Relaxed structures: Ga2O3

In Ga2O3, every Ga atom was replaced by Al or In. Each began in the structure of Ga2O3, and the atoms and the lattice relaxed within its symmetry.

In2O3 (C2/m), relaxed in PBE:
{"group": "C2/m", "cell": {"a": 13.302, "b": 3.425, "c": 6.55, "beta": 104.53}, "sites": [["In", "4i", 0.1003, 0, 0.8042], ["In", "4i", 0.1562, 0.5, 0.3196], ["O", "4i", 0.0097, 0.5, 0.7536], ["O", "4i", 0.1716, 0, 0.5527], ["O", "4i", 0.1735, 0, 0.1225]]}
